Trigonal Ga3AlTeSe3 from first principles

The starting structure is that of GaSe (P6_3mc), with 1/4 of the Ga replaced by Al and 1/4 of the Se replaced by Te in one ordered arrangement.

How was it computed?
Structure relaxed by HSE06+D3 in the program VASP. Relaxed separately: r2SCAN+D3(BJ) (VASP) and the machine-learned potential PET-OMAD-S+D3(BJ).

Computing times, on virtual CPUs of a shared Intel Xeon server
Method | k-points | One run
HSE06+D3 (VASP) | 4×4×1 | 8.8 min on 16 CPUs
r2SCAN+D3(BJ) (VASP) | 7×7×1 | 6.7 min on 2 CPUs
r2SCAN (VASP) | 7×7×1 | 28 min on 2 CPUs
r2SCANh (VASP) | 4×4×1 | 5.1 min on 16 CPUs
PET-OMAD-S+D3(BJ) | n/a | under 1 s on 1 CPU
One run is the wall time to compute the 16-atom cell from scratch, at fixed geometry with those k-points, plus any analysis of its bands, orbitals and charges, which differs between methods. Semilocal runs correct the energies, forces and stresses of HSE06+D3 (VASP) for a coarse k-mesh, and a single run's time leaves them out.

Spin-orbit coupling is left out of the properties listed below, though the crystal holds Te. HSE06+D3 (VASP): In tests on layered crystals, this functional mostly had a layer's own lattice within 1%, but put the layers 2 to 3% too far apart. The HSE06+D3 k-mesh is coarse, which can put its gap about 0.05 eV off.

Where are the atoms?
The crystal is trigonal (P3m1). Its primitive cell in extended XYZ format, in Å:
16
Lattice="3.8367 0 0 -1.9183 3.3227 0 0 0 33.362" pbc="T T T"
Al 0 0 24.026
Al 0 2.215 1.349
Ga 1.918 1.108 6.98
Ga 0 2.215 17.938
Ga 1.918 1.108 9.432
Ga 0 0 26.52
Ga 0 2.215 32.216
Ga 0 2.215 15.496
Se 0 0 31.092
Se 0 0 2.437
Se 0 2.215 10.551
Se 0 2.215 5.865
Se 1.918 1.108 19.058
Se 0 2.215 27.647
Te 0 2.215 22.658
Te 1.918 1.108 14.133

What does the calculation predict?
Property | HSE06+D3 | r2SCAN+D3(BJ) | PET-OMAD-S+D3(BJ)
Band gap (eV) | 1.46 | 0.94 | n/a
Formation energy (eV/atom) | n/a | −0.610 | −0.439
Volume per atom (Å³) | 26.58 | 26.06 | 24.26
Bulk modulus (GPa) | n/a | n/a | 37

In HSE06+D3 the gap is direct; the conduction edge is mainly Ga s and Se p. Rev-vdW-DF2 in the program VASP disagrees on the band gap, giving 0.40 eV. Local-orbital LDA in the program SIESTA disagrees on the band gap, giving 0.50 eV.

What is known of its stability?
At 0 K, PET-OMAD-S+D3(BJ) finds no imaginary vibration in a supercell of 64 atoms.